Relaxed structures: Si2N2O

Hydrostatic pressure was applied to Si2N2O. The atoms and the lattice relaxed at each pressure.

Si2N2O (Cmc21), at 4 GPa, relaxed in PBEsol (VASP):
{"group": "Cmc2_1", "cell": {"a": 8.847, "b": 5.442, "c": 4.817}, "sites": [["N", "8b", 0.212, 0.1262, 0.8799], ["O", "4a", 0, 0.2291, 0.2909], ["Si", "8b", 0.175, 0.1543, 0.2283]]}

Si2N2O (Cmc21), at 4 GPa, relaxed in LDA (Quantum ESPRESSO):
{"group": "Cmc2_1", "cell": {"a": 8.778, "b": 5.4, "c": 4.783}, "sites": [["N", "8b", 0.2114, 0.1263, 0.8795], ["O", "4a", 0, 0.2308, 0.292], ["Si", "8b", 0.1747, 0.1548, 0.2282]]}

Si2N2O (Cmc21), at 8 GPa, relaxed in PBEsol (VASP):
{"group": "Cmc2_1", "cell": {"a": 8.748, "b": 5.341, "c": 4.766}, "sites": [["N", "8b", 0.2041, 0.1292, 0.8754], ["O", "4a", 0, 0.2513, 0.3008], ["Si", "8b", 0.1727, 0.1591, 0.2279]]}

Si2N2O (Cmc21), at 8 GPa, relaxed in LDA (Quantum ESPRESSO):
{"group": "Cmc2_1", "cell": {"a": 8.679, "b": 5.299, "c": 4.733}, "sites": [["N", "8b", 0.2035, 0.1292, 0.8751], ["O", "4a", 0, 0.2531, 0.3016], ["Si", "8b", 0.1724, 0.1597, 0.2278]]}

Si2N2O (Cmc21), at 12 GPa, relaxed in PBEsol (VASP):
{"group": "Cmc2_1", "cell": {"a": 8.647, "b": 5.237, "c": 4.718}, "sites": [["N", "8b", 0.1969, 0.1323, 0.8715], ["O", "4a", 0, 0.2715, 0.3088], ["Si", "8b", 0.1705, 0.1639, 0.2278]]}

Si2N2O (Cmc21), at 12 GPa, relaxed in LDA (Quantum ESPRESSO):
{"group": "Cmc2_1", "cell": {"a": 8.58, "b": 5.194, "c": 4.686}, "sites": [["N", "8b", 0.1963, 0.1323, 0.8712], ["O", "4a", 0, 0.2736, 0.3095], ["Si", "8b", 0.1701, 0.1647, 0.2277]]}
